Relaxed structures: ZrTiO4

The outermost plane of O on both faces of a (100) film of ZrTiO4 was replaced by S or Se. The film has 30 atoms in its cell. They relaxed, at the in-plane lattice that an earlier step gave it.

A (100) film of ZrTiO4, about 10 Å thick, relaxed in PBEsol:
30
Lattice="3.884 0 0 0 10.1343 0 0 0 20.7681" pbc="T T F"
O 1.942 7.147 6.009
O 1.942 3.335 6.437
O 0 5.508 6.55
Zr 0 7.689 6.466
O 0 9.676 6.588
Ti 1.942 5.071 6.712
O 0 1.951 8.341
Zr 1.942 2.518 8.344
O 0 7.978 8.39
Ti 0 10.092 8.375
O 1.942 0.371 8.45
O 1.942 4.75 8.484
O 1.942 3.058 10.384
Ti 1.942 5.017 10.384
O 0 5.344 10.384
O 1.942 6.975 10.384
Zr 0 7.561 10.384
O 0 9.623 10.384
O 1.942 0.371 12.318
O 1.942 4.75 12.284
O 0 1.951 12.427
Zr 1.942 2.518 12.424
O 0 7.978 12.378
Ti 0 10.092 12.393
Ti 1.942 5.071 14.056
O 0 5.508 14.218
O 0 9.676 14.18
O 1.942 3.335 14.331
Zr 0 7.689 14.302
O 1.942 7.147 14.759

A (100) film of ZrTiO4, about 10 Å thick, with S for the outermost O, relaxed in PBEsol:
30
Lattice="3.884 0 0 0 10.1343 0 0 0 21.7519" pbc="T T F"
S 1.942 7.1 5.542
O 1.942 3.327 6.918
Zr 0 7.769 6.89
O 0 9.716 7.094
Ti 1.942 5.035 7.205
O 0 5.604 7.225
O 0 1.945 8.837
Zr 1.942 2.5 8.854
O 0 7.997 8.872
Ti 0 10.083 8.903
O 1.942 0.356 8.973
O 1.942 4.698 8.992
O 1.942 3.023 10.876
Ti 1.942 5.004 10.876
O 0 5.341 10.876
O 1.942 6.963 10.876
Zr 0 7.543 10.876
O 0 9.619 10.876
O 1.942 0.356 12.779
O 1.942 4.698 12.76
Ti 0 10.083 12.849
O 0 1.945 12.914
Zr 1.942 2.5 12.898
O 0 7.997 12.88
Ti 1.942 5.035 14.547
O 0 5.604 14.526
O 0 9.716 14.658
O 1.942 3.327 14.834
Zr 0 7.769 14.861
S 1.942 7.1 16.21

A (100) film of ZrTiO4, about 10 Å thick, with Se for the outermost O, relaxed in PBEsol:
30
Lattice="3.884 0 0 0 10.1343 0 0 0 21.7519" pbc="T T F"
Se 1.942 7.099 5.331
O 1.942 3.322 6.918
Zr 0 7.779 6.882
O 0 9.721 7.095
Ti 1.942 5.027 7.202
O 0 5.616 7.226
O 0 1.944 8.839
Zr 1.942 2.496 8.858
O 0 7.999 8.871
Ti 0 10.08 8.906
O 1.942 0.354 8.976
O 1.942 4.694 8.992
O 1.942 3.02 10.876
Ti 1.942 5.004 10.876
O 0 5.34 10.876
O 1.942 6.962 10.876
Zr 0 7.542 10.876
O 0 9.619 10.876
O 1.942 0.354 12.776
O 1.942 4.694 12.76
Ti 0 10.08 12.846
O 0 1.944 12.913
Zr 1.942 2.496 12.894
O 0 7.999 12.881
Ti 1.942 5.027 14.55
O 0 5.616 14.526
O 0 9.721 14.657
O 1.942 3.322 14.834
Zr 0 7.779 14.869
Se 1.942 7.099 16.421
